Orthorhombic NbRuIrCo from first principles

The starting structure is that of NbRu3 (Pm-3m), with 1/3 of the Ru replaced by Ir and 1/3 of the Ru replaced by Co in one ordered arrangement.

How was it computed?
We optimised the atoms and lattice with plane-wave PBEsol in VASP, keeping the symmetry. We then ran r2SCAN (Quantum ESPRESSO) on the result. For comparison we relaxed it with the machine-learned potential MACE-MPA-0.

Computing times, on virtual CPUs of a shared server
Method | k-points | One run
PBEsol (VASP) | 9×9×9 | not given
r2SCAN (Quantum ESPRESSO) | 9×9×9 | 10 min on 2 CPUs
MACE-MPA-0 | n/a | under 1 s on 1 CPU
One run is the wall time to compute the 4-atom cell from scratch, at fixed geometry with those k-points, plus any analysis of its bands, orbitals and charges, which differs between methods.

The density of states is a broadened average over interpolated bands, and can be 20% or more from the value at the Fermi level itself. The properties listed below are for a state with no moment on Co. The Fermi velocity is from interpolated bands, which at times puts it 10 to 20% too low.

What does the calculation predict?
Property | PBEsol | MACE-MPA-0 | r2SCAN
Formation energy (eV/atom) | −0.340 | −0.292 | n/a
Volume per atom (Å³) | 13.54 | 14.12 | n/a
Bulk modulus (GPa) | n/a | 280 | n/a
Density of states at E_F (states/eV per atom) | 0.81 | n/a | 0.73
Mean Fermi velocity (10⁵ m/s) | 4.2 | n/a | 4.4

It has no band gap in PBEsol, and the states at the Fermi level are mainly Co d and Ru d.

What is known of its stability?
At 0 K, MACE-MPA-0 finds no imaginary vibration in a supercell of 32 atoms.

Where are the atoms?
The crystal is orthorhombic (Pmmm). Its primitive cell in POSCAR format:
NbRuIrCo
1.0
3.7567 0 0
0 3.8271 0
0 0 3.7672
Co Nb Ru Ir
1 1 1 1
Direct
0 0.5 0.5
0 0 0
0.5 0 0.5
0.5 0.5 0